Crystal record: In5As3S3 (Pmm2)

The starting structure is a calculated one, made by putting other elements into a structure from the Materials Project or the Crystallography Open Database and relaxing it with the learned potential PET-OMat.

Method
The geometry is from HSE06 (VASP, 450 eV cutoff) under symmetry constraints. Values from r2SCAN (VASP) and the machine-learned potential PET-MAD-S 1.6 follow a separate relaxation.

Computing times, on virtual CPUs of a shared Intel Xeon server
Method | k-points | One run
HSE06 (VASP) | 3×1×2 | not given
r2SCAN (VASP) | 6×2×4 | not given
LAK (VASP) | 6×2×4 | not given
TASK (GPAW) | 6×2×4 | 2.4 min on 4 CPUs
PBE0 (PySCF) | 3×1×2 | not given
PET-MAD-S 1.6 | n/a | under 1 s on 1 CPU
One run is the wall time to compute the 11-atom cell from scratch, at fixed geometry with those k-points, plus any analysis of its bands, orbitals and charges, which differs between methods. Semilocal runs correct the energies, forces and stresses of HSE06 (VASP) for a coarse k-mesh, and a single run's time leaves them out.

The formation energy's elemental references include the S8 molecule. The HSE06 k-mesh is coarse, which can put its gap about 0.1 eV off.

Structure
data_In5As3S3
_symmetry_space_group_name_H-M 'Pmm2'
_symmetry_Int_Tables_number 25
_cell_length_a 4.19
_cell_length_b 12.547
_cell_length_c 6.009
_cell_angle_alpha 90
_cell_angle_beta 90
_cell_angle_gamma 90
loop_
_atom_site_label
_atom_site_fract_x
_atom_site_fract_y
_atom_site_fract_z
S1 0 0.5 0.795
S2 0.5 0.3384 0.2724
As1 0.5 0 0.2626
As2 0 0.1764 0.7665
In1 0 0 0.0021
In2 0 0.3455 0.0286
In3 0.5 0.1739 0.5076

Properties
Band gap (eV): HSE06 gives 1.07, r2SCAN gives 0.66
Formation energy (eV/atom): HSE06 gives −0.475, r2SCAN gives −0.521, PET-MAD-S 1.6 gives −0.523
Volume per atom (Å³): HSE06 gives 28.72, r2SCAN gives 28.62, PET-MAD-S 1.6 gives 28.53
Bulk modulus (GPa): PET-MAD-S 1.6 gives 34

In HSE06 the gap is direct; the valence edge is mainly As p; the conduction edge is mainly In s and As s. PBE0 typically makes a semiconductor's gap 0.5 eV too wide. The hybrid PBE0 in the program PySCF disagrees on the band gap, giving 1.64 eV. Local-orbital PBEsol in the program PySCF disagrees on the band gap, giving 0.19 eV.

Stability
At 0 K, PET-MAD-S 1.6 finds no imaginary vibration in a supercell of 44 atoms.